Relaxed structures: Pt2AuSn4

In Pt2AuSn4, every Au atom was replaced by Zn or Hg. Each began in the structure of Pt2AuSn4, and the atoms and the lattice relaxed within its symmetry.

Pt2AuSn4 (R-3m), relaxed in OFR2 (VASP):
{"group": "R-3m", "cell": {"a": 4.375, "c": 27.531}, "sites": [["Au", "3a", 0, 0, 0], ["Pt", "6c", 0, 0, 0.0998], ["Sn", "6c", 0, 0, 0.2005], ["Sn", "6c", 0, 0, 0.3856]]}

Pt2ZnSn4 (R-3m), relaxed in PBEsol (VASP):
{"group": "R-3m", "cell": {"a": 4.434, "c": 26.475}, "sites": [["Pt", "6c", 0, 0, 0.0971], ["Sn", "6c", 0, 0, 0.2023], ["Sn", "6c", 0, 0, 0.385], ["Zn", "3a", 0, 0, 0]]}

Pt2ZnSn4 (R-3m), relaxed in OFR2 (VASP):
{"group": "R-3m", "cell": {"a": 4.427, "c": 26.502}, "sites": [["Pt", "6c", 0, 0, 0.0971], ["Sn", "6c", 0, 0, 0.2022], ["Sn", "6c", 0, 0, 0.3851], ["Zn", "3a", 0, 0, 0]]}

Pt2HgSn4 (R-3m), relaxed in PBEsol (VASP) (doubtful: two programs disagree under PBEsol):
{"group": "R-3m", "cell": {"a": 4.487, "c": 27.599}, "sites": [["Hg", "3a", 0, 0, 0], ["Pt", "6c", 0, 0, 0.1019], ["Sn", "6c", 0, 0, 0.2011], ["Sn", "6c", 0, 0, 0.3927]]}

Pt2HgSn4 (R-3m), relaxed in OFR2 (VASP):
{"group": "R-3m", "cell": {"a": 4.487, "c": 27.639}, "sites": [["Hg", "3a", 0, 0, 0], ["Pt", "6c", 0, 0, 0.1021], ["Sn", "6c", 0, 0, 0.2011], ["Sn", "6c", 0, 0, 0.3931]]}

Pt2ZnSn4 (R-3m), held on the lattice of Pt2AuSn4, relaxed in r2SCAN (VASP):
{"group": "R-3m", "cell": {"a": 4.401, "c": 27.671}, "sites": [["Pt", "6c", 0, 0, 0.0971], ["Sn", "6c", 0, 0, 0.2014], ["Sn", "6c", 0, 0, 0.3858], ["Zn", "3a", 0, 0, 0]]}

Pt2ZnSn4 (R-3m), held on the lattice of Pt2AuSn4, relaxed in PBEsol (VASP):
{"group": "R-3m", "cell": {"a": 4.378, "c": 27.498}, "sites": [["Pt", "6c", 0, 0, 0.0968], ["Sn", "6c", 0, 0, 0.2014], ["Sn", "6c", 0, 0, 0.3851], ["Zn", "3a", 0, 0, 0]]}

Pt2ZnSn4 (R-3m), held on the lattice of Pt2AuSn4, relaxed in OFR2 (VASP):
{"group": "R-3m", "cell": {"a": 4.376, "c": 27.526}, "sites": [["Pt", "6c", 0, 0, 0.0969], ["Sn", "6c", 0, 0, 0.2013], ["Sn", "6c", 0, 0, 0.3851], ["Zn", "3a", 0, 0, 0]]}
